Relaxed structures: YPt

Films of YPt were cut with (001), (010) or (100) faces. Each has the bulk's composition, and bare surfaces. The in-plane lattice was held at the bulk's, and all atoms relaxed.

The (001) surface of YPt (Pnma), 11.0 Å film, relaxed in PBEsol (GPAW):
16
Lattice="6.9058 0 0 0 4.4952 0 0 0 22.938" pbc="T T F"
Y 4.942 3.371 6.607
Pt 6.506 1.124 6.69
Y 2.157 1.124 8.131
Pt 0.36 3.371 8.258
Pt 3.687 3.371 9.12
Y 5.625 1.124 9.314
Pt 3.113 1.124 10.872
Y 1.233 3.371 10.911
Y 4.686 3.371 12.027
Pt 6.566 1.124 12.066
Y 2.172 1.124 13.624
Pt 0.234 3.371 13.818
Pt 3.813 3.371 14.68
Y 5.61 1.124 14.807
Pt 3.053 1.124 16.248
Y 1.49 3.371 16.331

The (100) surface of YPt (Pnma), 10.4 Å film, relaxed in PBEsol (GPAW):
12
Lattice="4.4952 0 0 0 5.5032 0 0 0 22.4322" pbc="T T F"
Y 3.371 3.554 6.678
Pt 3.371 0.855 7.599
Pt 1.124 4.632 7.972
Y 1.124 1.989 8.985
Y 3.371 4.731 9.976
Pt 3.371 1.906 10.919
Pt 1.124 3.597 11.514
Y 1.124 0.772 12.456
Y 3.371 3.514 13.447
Pt 3.371 0.871 14.46
Pt 1.124 4.648 14.833
Y 1.124 1.949 15.754
